Crystal record: KTiF5 (Immm)

This crystal was modelled from KZrF5 (Immm) by replacing Zr by Ti.

How was it computed?
Our DFT code relaxed the cell in r2SCAN, with our DFT code's soft PAW datasets, plane waves to 500 eV, Gaussian smearing of 0.02 eV. That geometry also served for the hybrid HSE06 (VASP). A copy was also relaxed with PBEsol (VASP).

Computing times, on virtual CPUs of a shared AMD EPYC server
Method | k-points | One run
r2SCAN (our DFT code) | 7×7×7 | 38 s on 1 CPU
PBEsol (VASP) | 7×7×7 | not given
r2SCAN+D3(BJ)-ATM (our DFT code) | 7×7×7 | 26 s on 1 CPU
HSE06 (VASP) | 4×4×4 | not given
HSEsol (VASP) | 4×4×4 | not given
HSE06+BSE (VASP) | 5×5×5 | not given
One run is the wall time to compute the 7-atom cell from scratch, at fixed geometry with those k-points, plus any analysis of its bands, orbitals and charges, which differs between methods. The time of a method with +BSE in its name includes its semilocal bands and screening, but not the run whose gap it borrows.

Where are the atoms?
The crystal is orthorhombic (Immm). Its primitive cell in fractional coordinates:
a, b, c = 6.053, 6.053, 6.053 Å; α, β, γ = 142.17°, 106.17°, 86.08°
F 0.5 0 0.5
F 0.7546 0.5 0.2546
F 0.2454 0.5 0.7454
F 0.2937 0.2937 0
F 0.7063 0.7063 0
K 0 0 0
Ti 0.5 0.5 0

What does the calculation predict?
Band gap (eV): r2SCAN gives 4.73, HSE06 gives 6.36, PBEsol gives 4.18
Formation energy (eV/atom): r2SCAN gives −3.558, PBEsol gives −3.324
Volume per atom (Å³): r2SCAN gives 18.03, PBEsol gives 17.99
Mean static permittivity: r2SCAN gives 14.7, PBEsol gives 16.0
Bulk modulus (GPa): PBEsol gives 33
Mean electronic permittivity: r2SCAN gives 2.02, PBEsol gives 2.11

In r2SCAN the gap is direct; the valence edge is mainly F p; the conduction edge is mainly Ti d. In our DFT code, PBEsol gives a mean static permittivity of 23.9 (while in VASP it gives 16.0). BLYP+U in our DFT code disagrees on the volume per atom, giving 19.37 Å³. Excitons were added by the Bethe-Salpeter equation (HSE06+BSE, in VASP), on PBEsol bands moved rigidly to the gap of HSE06. In tests, such excitons' binding energies lay up to 35% above those of published calculations. The ions are held still. In a polar crystal their screening weakens the real binding, at times severalfold if it is well under 1 eV. HSE06's gap is often 1 to 3 eV too narrow in a wide-gap crystal, and about 1 eV in a thin film, which puts the excitons too low by as much, and an index up to 15% too high. In HSE06+BSE, the lowest direct exciton's binding energy is 3.82 eV and the lowest bright exciton's energy is 3.68 eV. The binding energy counts from the smallest direct gap, and that exciton is dark or weak.

What is known of its stability?
At 0 K, r2SCAN finds no imaginary vibration at the zone centre, though local-orbital LDA in the program SIESTA finds it unstable, with imaginary vibration at the zone centre (down to 37i cm⁻¹).